Relaxed structures: SnGe2SSe2

In SnGe2SSe2, one S atom in 4 was replaced by P or Bi. All runs used one cell of 24 atoms, in which the atoms and the lattice relaxed.

SnGe2SSe2 (P3m1), relaxed in PBEsol (VASP):
{"group": "P3m1", "cell": {"a": 3.949, "c": 9.977}, "sites": [["Ge", "1a", 0, 0, 0.6561], ["Ge", "1c", "2/3", "1/3", 0.3304], ["S", "1c", "2/3", "1/3", 0.8293], ["Se", "1a", 0, 0, 0.1892], ["Se", "1b", "1/3", "2/3", 0.5152], ["Sn", "1b", "1/3", "2/3", 0.9798]]}

P substituting for S in SnGe2SSe2 (P3m1), 1 in 4, relaxed in PBEsol (VASP):
{"group": "P3m1", "cell": {"a": 7.779, "c": 10.131}, "sites": [["Ge", "1a", 0, 0, 0.33], ["Ge", "1c", "2/3", "1/3", 0.6559], ["Ge", "3d", 0.1638, 0.3276, 0.6608], ["Ge", "3d", 0.5002, 0.0004, 0.3331], ["P", "1a", 0, 0, 0.8231], ["S", "3d", 0.001, 0.5005, 0.8273], ["Se", "1b", "1/3", "2/3", 0.515], ["Se", "1c", "2/3", "1/3", 0.193], ["Se", "3d", 0.1665, 0.333, 0.1888], ["Se", "3d", 0.333, 0.1665, 0.5149], ["Sn", "1b", "1/3", "2/3", 0.981], ["Sn", "3d", 0.3266, 0.1633, 0.9757]]}

Bi substituting for S in SnGe2SSe2 (P3m1), 1 in 4, relaxed in PBEsol (VASP):
{"group": "P3m1", "cell": {"a": 7.89, "c": 10.269}, "sites": [["Bi", "1a", 0, 0, 0.8253], ["Ge", "1a", 0, 0, 0.3242], ["Ge", "1c", "2/3", "1/3", 0.6526], ["Ge", "3d", 0.004, 0.502, 0.3338], ["Ge", "3d", 0.1691, 0.3382, 0.6487], ["S", "3d", 0.0007, 0.5003, 0.8303], ["Se", "1b", "1/3", "2/3", 0.5022], ["Se", "1c", "2/3", "1/3", 0.2058], ["Se", "3d", 0.1672, 0.3343, 0.1916], ["Se", "3d", 0.3347, 0.1674, 0.5152], ["Sn", "1b", "1/3", "2/3", 0.9736], ["Sn", "3d", 0.3554, 0.1777, 0.9858]]}
